Relaxed structures: Mn2Pd6Sn

In Mn2Pd6Sn, one Mn atom in 8 was replaced by Ti or Mo. All runs used one cell of 36 atoms, in which the atoms and the lattice relaxed.

Mn2Pd6Sn (P-1), spin-polarized, relaxed in PBEsol:
{"group": "P-1", "cell": {"a": 4.67, "b": 4.858, "c": 6.273, "alpha": 73.62, "beta": 80.17, "gamma": 82.63}, "sites": [["Mn", "2i", 0.3443, 0.6584, 0.3429], ["Pd", "2i", 0.1096, 0.5483, 0.7693], ["Pd", "2i", 0.2209, 0.1165, 0.5547], ["Pd", "2i", 0.4477, 0.2197, 0.109], ["Sn", "1a", 0, 0, 0]]}

Ti substituting for Mn in Mn2Pd6Sn (P-1), 1 in 8, spin-polarized, relaxed in PBEsol:
36
Lattice="-4.071 -3.1676 6.0746 5.847 1.7415 5.837 -2.9252 6.4741 5.9695" pbc="T T T"
Pd -0.566 0.194 2.666
Pd 1.769 1.532 3.251
Mn -0.635 2.744 3.903
Pd -1.182 0.437 5.339
Sn 1.168 1.7 5.927
Sn -2.906 6.468 5.981
Pd 3.514 2.953 6.527
Pd -1.16 2.923 6.627
Pd -1.722 -1.906 6.67
Pd 1.189 4.252 7.287
Pd -4.045 -0.598 7.42
Pd 0.595 -0.556 7.353
Pd -3.489 4.219 7.378
Mn 2.993 0.653 7.948
Ti -1.698 0.617 8.033
Mn -1.109 5.423 7.994
Pd 0.576 1.87 8.604
Pd -4.075 1.829 8.679
Pd 2.929 3.209 9.188
Pd -1.756 3.169 9.284
Mn 0.522 4.448 9.836
Mn 0.012 -0.412 9.95
Mn -4.14 4.408 9.932
Pd 2.912 5.661 10.448
Pd 2.334 0.833 10.497
Pd -2.324 0.786 10.573
Pd -1.773 5.616 10.557
Pd 0.575 6.944 11.217
Pd -4.654 2.083 11.34
Pd 0 2.125 11.269
Sn 2.326 3.414 11.829
Sn -2.324 3.35 11.954
Pd 0.013 4.616 12.549
Mn -0.515 2.289 13.969
Pd -2.897 3.529 14.621
Pd -0.573 4.863 15.207

Mo substituting for Mn in Mn2Pd6Sn (P-1), 1 in 8, spin-polarized, relaxed in PBEsol:
36
Lattice="-4.1571 -3.1848 6.1155 5.8356 1.7391 5.7796 -2.9618 6.4034 5.9717" pbc="T T T"
Pd -0.598 0.176 2.666
Pd 1.726 1.5 3.246
Mn -0.677 2.714 3.907
Pd -1.205 0.399 5.338
Sn 1.141 1.676 5.909
Sn -3.548 1.606 6.036
Pd 3.488 2.94 6.484
Pd -1.193 2.887 6.622
Pd -1.801 -1.892 6.714
Pd 0.569 -0.575 7.318
Pd 1.157 4.221 7.265
Pd -3.549 4.151 7.38
Pd -4.145 -0.645 7.465
Mn 2.954 0.632 7.919
Mn -1.162 5.356 7.977
Mo -1.732 0.56 8.085
Pd 0.547 1.856 8.577
Pd -4.172 1.781 8.717
Pd 2.887 3.17 9.148
Pd -1.819 3.074 9.271
Mn 0.469 4.39 9.819
Mn -0.142 -0.389 9.875
Mn -4.225 4.33 9.944
Pd 2.861 5.607 10.405
Pd 2.265 0.809 10.472
Pd -1.836 5.518 10.532
Pd -2.46 0.745 10.619
Pd 0.511 6.865 11.18
Pd -0.078 2.072 11.25
Pd -4.782 2.034 11.381
Sn 1.674 -1.437 11.884
Sn -2.425 3.284 11.959
Pd -0.061 4.544 12.524
Mn -0.627 2.237 13.962
Pd -3.026 3.465 14.637
Pd -0.686 4.783 15.185
